Relaxed structures: Ba3SrO4

In Ba3SrO4, every Sr atom was replaced by Zn or Pb. Each began in the structure of Ba3SrO4, and the atoms and the lattice relaxed within its symmetry.

Ba3SrO4 (Amm2), relaxed in PBEsol (VASP):
{"group": "Amm2", "cell": {"a": 4.255, "b": 9.852, "c": 9.664}, "sites": [["Ba", "2a", 0, 0, 0.8142], ["Ba", "4e", 0.5, 0.1894, 0.4968], ["O", "2b", 0.5, 0, 0.3122], ["O", "2b", 0.5, 0, 0.6746], ["O", "4d", 0, 0.1728, 0.0097], ["Sr", "2a", 0, 0, 0.186]]}

Ba3SrO4 (Amm2), relaxed in r2SCAN (VASP):
{"group": "Amm2", "cell": {"a": 4.322, "b": 9.904, "c": 9.71}, "sites": [["Ba", "2a", 0, 0, 0.8134], ["Ba", "4e", 0.5, 0.1903, 0.4967], ["O", "2b", 0.5, 0, 0.3104], ["O", "2b", 0.5, 0, 0.6756], ["O", "4d", 0, 0.1736, 0.0103], ["Sr", "2a", 0, 0, 0.1865]]}

Ba3SrO4 (Amm2), relaxed in MS1 (VASP):
{"group": "Amm2", "cell": {"a": 4.253, "b": 9.997, "c": 9.824}, "sites": [["Ba", "2a", 0, 0, 0.8156], ["Ba", "4e", 0.5, 0.1877, 0.4974], ["O", "2b", 0.5, 0, 0.3123], ["O", "2b", 0.5, 0, 0.6752], ["O", "4d", 0, 0.1732, 0.009], ["Sr", "2a", 0, 0, 0.1842]]}

Ba3ZnO4 (Amm2), unstable to distortion according to a learned potential, relaxed in PBEsol (VASP):
{"group": "Amm2", "cell": {"a": 3.988, "b": 9.828, "c": 8.757}, "sites": [["Ba", "2a", 0, 0, 0.8262], ["Ba", "4e", 0.5, 0.1929, 0.4778], ["O", "2b", 0.5, 0, 0.2806], ["O", "2b", 0.5, 0, 0.6637], ["O", "4d", 0, 0.1657, 0.0476], ["Zn", "2a", 0, 0, 0.1787]]}

Ba3ZnO4 (Amm2), unstable to distortion according to a learned potential, relaxed in r2SCAN (VASP):
{"group": "Amm2", "cell": {"a": 4.054, "b": 9.848, "c": 8.759}, "sites": [["Ba", "2a", 0, 0, 0.8244], ["Ba", "4e", 0.5, 0.1946, 0.4762], ["O", "2b", 0.5, 0, 0.2785], ["O", "2b", 0.5, 0, 0.6647], ["O", "4d", 0, 0.1662, 0.0506], ["Zn", "2a", 0, 0, 0.1789]]}

Ba3ZnO4 (Amm2), unstable to distortion according to a learned potential, relaxed in MS1 (VASP):
{"group": "Amm2", "cell": {"a": 4.027, "b": 9.883, "c": 8.936}, "sites": [["Ba", "2a", 0, 0, 0.8251], ["Ba", "4e", 0.5, 0.1927, 0.4811], ["O", "2b", 0.5, 0, 0.2816], ["O", "2b", 0.5, 0, 0.6656], ["O", "4d", 0, 0.1645, 0.0439], ["Zn", "2a", 0, 0, 0.1777]]}
